Relaxed structures: CdSiCS

In CdSiCS, every S atom was replaced by O, Se or Te. Each began in the structure of CdSiCS, and the atoms and the lattice relaxed within its symmetry.

CdSiCSe (P3m1), held on the lattice of CdSiCS, relaxed in PBEsol (VASP):
{"group": "P3m1", "cell": {"a": 3.643, "c": 6.267}, "sites": [["C", "1a", 0, 0, 0.3559], ["Cd", "1b", "1/3", "2/3", 0.4438], ["Se", "1b", "1/3", "2/3", 0.8792], ["Si", "1a", 0, 0, 0.0812]]}
